Tetragonal In2Mg from first principles

This crystal was derived from In2Al (I4/mcm) by replacing Al by Mg.

How was it computed?
r2SCAN: meta-GGA DFT (our DFT code), gave the structure
HSE06: hybrid DFT (our DFT code), relaxed for itself

Computing times, on virtual CPUs of a shared Intel Xeon server
Method | k-points | One run
r2SCAN (our DFT code) | 8×8×8 | 89 s on 1 CPU
rMS-RPBEl (VASP) | 8×8×8 | not given
r2SCAN+D3(BJ)-ATM (our DFT code) | 8×8×8 | 40 s on 1 CPU
HSE06 (our DFT code) | 7×7×7 | 67 s on 6 CPUs
HSEsol (our DFT code) | 7×7×7 | 73 s on 6 CPUs
One run is the wall time to compute the 6-atom cell from scratch, at fixed geometry with those k-points, plus any analysis of its bands, orbitals and charges, which differs between methods.

The plasma energy is the unscreened one, from the bands' slopes on the Fermi surface, which was sampled on a fine grid of its own, and not on the k-mesh. It is not the plasmon's energy, which is shifted by transitions between bands. Among metals that have been measured, Drude fits to optical data mostly come within 10% of such values for simple and noble metals. They are up to about 40% lower for transition metals and their compounds, and lower still for strongly correlated ones. The mean over directions is a root mean square. The product ρλ of resistivity and mean free path follows from the Fermi surface alone, which was sampled on a fine grid of its own, and not on the k-mesh. It assumes one mean free path λ for all electrons, and gives neither ρ nor λ by itself. The smaller it is, the less resistivity a thin film's or wire's surfaces add. As a guide to real films it is rough: among metals that have been measured, fits to resistivity against thickness match it for some, and are larger for most, at times tenfold. The mean over directions is a harmonic one. HSE06 tends to make a metal's bands too wide and its moments too large, so a GGA is often nearer to measurement.

Where are the atoms?
data_In2Mg
_symmetry_space_group_name_H-M 'I4/mcm'
_symmetry_Int_Tables_number 140
_cell_length_a 7.151
_cell_length_b 7.151
_cell_length_c 5.854
_cell_angle_alpha 90
_cell_angle_beta 90
_cell_angle_gamma 90
loop_
_atom_site_label
_atom_site_fract_x
_atom_site_fract_y
_atom_site_fract_z
Mg1 0 0 0.25
In1 0.153 0.347 0

What is known of its stability?
At 0 K, r2SCAN finds no imaginary vibration at the zone centre, though PBEsol in our DFT code finds an imaginary vibration in a supercell of 48 atoms, which may only come from too few k-points.

What does the calculation predict?
Formation energy (eV/atom): r2SCAN gives −0.026, HSE06 gives −0.019
Volume per atom (Å³): r2SCAN gives 24.94, HSE06 gives 25.28
Drude plasma energy (mean over directions), in eV: r2SCAN gives 8.15
Resistivity times mean free path, ρλ (mean over directions), in 10⁻¹⁶ Ω m²: r2SCAN gives 9.61

It has no band gap in r2SCAN. It has none in HSE06 or HSEsol either.